Relaxed structures: LuOs3B2

Biaxial strain was applied to LuOs3B2 in the (10-10) plane. Positive strain is tensile. The atoms and the rest of the lattice relaxed, so that the only stress is the imposed one.

LuOs3B2 (P6/mmm), relaxed in PBE (GPAW):
{"group": "P6/mmm", "cell": {"a": 5.517, "c": 3.021}, "sites": [["B", "2c", "1/3", "2/3", 0], ["Lu", "1a", 0, 0, 0], ["Os", "3g", 0, 0.5, 0.5]]}

LuOs3B2 (P6/mmm), -1.6% biaxial strain in the (10-10) plane, relaxed in r2SCAN (our DFT code):
{"group": "Cmmm", "cell": {"a": 5.403, "b": 9.656, "c": 2.963}, "sites": [["B", "4i", 0, 0.3359, 0], ["Lu", "2a", 0, 0, 0], ["Os", "2c", 0, 0.5, 0.5], ["Os", "4f", 0.25, 0.25, 0.5]]}

LuOs3B2 (P6/mmm), -1.6% biaxial strain in the (10-10) plane, relaxed in PBEsol (our DFT code):
{"group": "Cmmm", "cell": {"a": 5.384, "b": 9.624, "c": 2.948}, "sites": [["B", "4i", 0, 0.3359, 0], ["Lu", "2a", 0, 0, 0], ["Os", "2c", 0, 0.5, 0.5], ["Os", "4f", 0.25, 0.25, 0.5]]}

LuOs3B2 (P6/mmm), -1.6% biaxial strain in the (10-10) plane, relaxed in PBE (CP2K):
{"group": "Cmmm", "cell": {"a": 5.422, "b": 9.692, "c": 2.968}, "sites": [["B", "4i", 0, 0.3359, 0], ["Lu", "2a", 0, 0, 0], ["Os", "2c", 0, 0.5, 0.5], ["Os", "4f", 0.25, 0.25, 0.5]]}

LuOs3B2 (P6/mmm), -0.8% biaxial strain in the (10-10) plane, relaxed in r2SCAN (our DFT code):
{"group": "Cmmm", "cell": {"a": 5.447, "b": 9.582, "c": 2.987}, "sites": [["B", "4i", 0, 0.3346, 0], ["Lu", "2a", 0, 0, 0], ["Os", "2c", 0, 0.5, 0.5], ["Os", "4f", 0.25, 0.25, 0.5]]}

LuOs3B2 (P6/mmm), -0.8% biaxial strain in the (10-10) plane, relaxed in PBEsol (our DFT code):
{"group": "Cmmm", "cell": {"a": 5.428, "b": 9.55, "c": 2.972}, "sites": [["B", "4i", 0, 0.3346, 0], ["Lu", "2a", 0, 0, 0], ["Os", "2c", 0, 0.5, 0.5], ["Os", "4f", 0.25, 0.25, 0.5]]}

LuOs3B2 (P6/mmm), -0.8% biaxial strain in the (10-10) plane, relaxed in PBE (CP2K):
{"group": "Cmmm", "cell": {"a": 5.466, "b": 9.617, "c": 2.992}, "sites": [["B", "4i", 0, 0.3346, 0], ["Lu", "2a", 0, 0, 0], ["Os", "2c", 0, 0.5, 0.5], ["Os", "4f", 0.25, 0.25, 0.5]]}

LuOs3B2 (P6/mmm), +0.8% biaxial strain in the (10-10) plane, relaxed in r2SCAN (our DFT code):
{"group": "Cmmm", "cell": {"a": 5.535, "b": 9.44, "c": 3.035}, "sites": [["B", "4i", 0, 0.3321, 0], ["Lu", "2a", 0, 0, 0], ["Os", "2c", 0, 0.5, 0.5], ["Os", "4f", 0.25, 0.25, 0.5]]}

LuOs3B2 (P6/mmm), +0.8% biaxial strain in the (10-10) plane, relaxed in PBEsol (our DFT code):
{"group": "Cmmm", "cell": {"a": 5.516, "b": 9.409, "c": 3.02}, "sites": [["B", "4i", 0, 0.3321, 0], ["Lu", "2a", 0, 0, 0], ["Os", "2c", 0, 0.5, 0.5], ["Os", "4f", 0.25, 0.25, 0.5]]}

LuOs3B2 (P6/mmm), +0.8% biaxial strain in the (10-10) plane, relaxed in PBE (CP2K):
{"group": "Cmmm", "cell": {"a": 5.554, "b": 9.473, "c": 3.041}, "sites": [["B", "4i", 0, 0.3321, 0], ["Lu", "2a", 0, 0, 0], ["Os", "2c", 0, 0.5, 0.5], ["Os", "4f", 0.25, 0.25, 0.5]]}

LuOs3B2 (P6/mmm), +1.6% biaxial strain in the (10-10) plane, relaxed in r2SCAN (our DFT code):
{"group": "Cmmm", "cell": {"a": 5.578, "b": 9.372, "c": 3.059}, "sites": [["B", "4i", 0, 0.331, 0], ["Lu", "2a", 0, 0, 0], ["Os", "2c", 0, 0.5, 0.5], ["Os", "4f", 0.25, 0.25, 0.5]]}

LuOs3B2 (P6/mmm), +1.6% biaxial strain in the (10-10) plane, relaxed in PBEsol (our DFT code):
{"group": "Cmmm", "cell": {"a": 5.56, "b": 9.342, "c": 3.044}, "sites": [["B", "4i", 0, 0.331, 0], ["Lu", "2a", 0, 0, 0], ["Os", "2c", 0, 0.5, 0.5], ["Os", "4f", 0.25, 0.25, 0.5]]}

LuOs3B2 (P6/mmm), +1.6% biaxial strain in the (10-10) plane, relaxed in PBE (GPAW):
{"group": "Cmmm", "cell": {"a": 5.606, "b": 9.418, "c": 3.069}, "sites": [["B", "4i", 0, 0.3309, 0], ["Lu", "2a", 0, 0, 0], ["Os", "2c", 0, 0.5, 0.5], ["Os", "4f", 0.25, 0.25, 0.5]]}

LuOs3B2 (P6/mmm), +1.6% biaxial strain in the (10-10) plane, other dimensions held, relaxed in r2SCAN (our DFT code):
{"group": "Cmmm", "cell": {"a": 5.578, "b": 9.51, "c": 3.059}, "sites": [["B", "4i", 0, 0.3321, 0], ["Lu", "2a", 0, 0, 0], ["Os", "2c", 0, 0.5, 0.5], ["Os", "4f", 0.25, 0.25, 0.5]]}

LuOs3B2 (P6/mmm), +1.6% biaxial strain in the (10-10) plane, other dimensions held, relaxed in PBEsol (our DFT code):
{"group": "Cmmm", "cell": {"a": 5.56, "b": 9.478, "c": 3.044}, "sites": [["B", "4i", 0, 0.3321, 0], ["Lu", "2a", 0, 0, 0], ["Os", "2c", 0, 0.5, 0.5], ["Os", "4f", 0.25, 0.25, 0.5]]}

LuOs3B2 (P6/mmm), +1.6% biaxial strain in the (10-10) plane, other dimensions held, relaxed in PBE (CP2K):
{"group": "Cmmm", "cell": {"a": 5.598, "b": 9.544, "c": 3.065}, "sites": [["B", "4i", 0, 0.3321, 0], ["Lu", "2a", 0, 0, 0], ["Os", "2c", 0, 0.5, 0.5], ["Os", "4f", 0.25, 0.25, 0.5]]}
